Relaxed structures: In3GaSe4

One point defect at a time was put into In3GaSe4: Ga vacancy; Ga-on-In antisite (site 3 of 3); O interstitial. The perfect cell has 32 atoms. Its lattice was held, and the atoms relaxed.

In3GaSe4 (P3m1), relaxed in PBE+D3(BJ):
{"group": "P3m1", "cell": {"a": 3.962, "c": 16.599}, "sites": [["Ga", "1a", 0, 0, 0.8335], ["In", "1a", 0, 0, 0.6756], ["In", "1c", "2/3", "1/3", 0.1651], ["In", "1c", "2/3", "1/3", 0.3328], ["Se", "1a", 0, 0, 0.0853], ["Se", "1a", 0, 0, 0.4124], ["Se", "1c", "2/3", "1/3", 0.596], ["Se", "1c", "2/3", "1/3", 0.8995]]}

A neutral Ga vacancy in In3GaSe4 (P3m1), 32-atom cell, spin-polarized, relaxed in PBE+D3(BJ):
{"group": "P3m1", "cell": {"a": 7.925, "c": 16.599}, "sites": [["Ga", "3d", 0.5013, 0.0026, 0.1683], ["In", "1a", 0, 0, 0.2542], ["In", "1b", "1/3", "2/3", 0.6693], ["In", "1b", "1/3", "2/3", 0.8386], ["In", "3d", 0.0045, 0.5022, 0.3274], ["In", "3d", 0.3323, 0.1662, 0.8387], ["In", "3d", 0.3324, 0.1662, 0.6697], ["Se", "1a", 0, 0, 0.5888], ["Se", "1a", 0, 0, 0.9196], ["Se", "1b", "1/3", "2/3", 0.1039], ["Se", "1b", "1/3", "2/3", 0.4099], ["Se", "3d", 0.2909, 0.1455, 0.3799], ["Se", "3d", 0.3105, 0.1552, 0.124], ["Se", "3d", 0.5002, 0.0004, 0.9188], ["Se", "3d", 0.5005, 0.001, 0.5895]]}

A neutral Ga-on-In antisite (site 3 of 3) in In3GaSe4 (P3m1), 32-atom cell, relaxed in PBE+D3(BJ):
{"group": "P3m1", "cell": {"a": 7.925, "c": 16.599}, "sites": [["Ga", "1a", 0, 0, 0.8378], ["Ga", "1c", "2/3", "1/3", 0.1659], ["Ga", "3d", 0.1667, 0.3334, 0.1663], ["In", "1a", 0, 0, 0.678], ["In", "1c", "2/3", "1/3", 0.3242], ["In", "3d", 0.1666, 0.3333, 0.3243], ["In", "3d", 0.501, 0.0021, 0.6668], ["In", "3d", 0.5022, 0.0043, 0.8341], ["Se", "1a", 0, 0, 0.1003], ["Se", "1a", 0, 0, 0.4038], ["Se", "1c", "2/3", "1/3", 0.5858], ["Se", "1c", "2/3", "1/3", 0.9168], ["Se", "3d", 0.0001, 0.5001, 0.4039], ["Se", "3d", 0.0006, 0.5003, 0.0999], ["Se", "3d", 0.1594, 0.3189, 0.9093], ["Se", "3d", 0.1631, 0.3262, 0.5913]]}

A neutral O interstitial in In3GaSe4 (P3m1), 32-atom cell, relaxed in PBE+D3(BJ):
33
Lattice="6.8632 -3.9625 0 -6.8632 -3.9625 0 0 0 -16.5994" pbc="T T T"
Se -3.388 -5.965 -15.189
Se -6.813 -3.962 -15.16
Se 0.06 -3.962 -15.186
Se -3.388 -1.96 -15.189
In -2.241 -3.962 -13.892
In 1.194 -5.939 -13.843
In 4.629 -3.962 -13.831
In 1.194 -1.986 -13.843
In 1.217 -5.936 -11.059
In -2.224 -3.962 -11.105
In 4.641 -3.962 -11.051
In 1.217 -1.989 -11.059
Se 0.046 -3.962 -9.752
Se -3.353 -5.929 -9.749
Se -6.789 -3.962 -9.747
Se -3.353 -1.996 -9.749
Se 1.352 -5.813 -6.794
Se 1.352 -2.111 -6.794
Se 4.779 -3.962 -6.666
Se -2.262 -3.962 -6.553
In -6.511 -3.962 -5.61
In 0.096 -3.962 -5.381
In 3.554 -5.848 -5.275
In 3.554 -2.077 -5.275
O 5.375 -3.962 -3.107
Ga -6.481 -3.962 -3.01
Ga -0.085 -3.962 -2.754
Ga 3.216 -5.95 -2.658
Ga 3.216 -1.975 -2.658
Se -2.385 -3.962 -1.657
Se 0.981 -5.965 -1.581
Se 4.329 -3.962 -1.604
Se 0.981 -1.96 -1.581
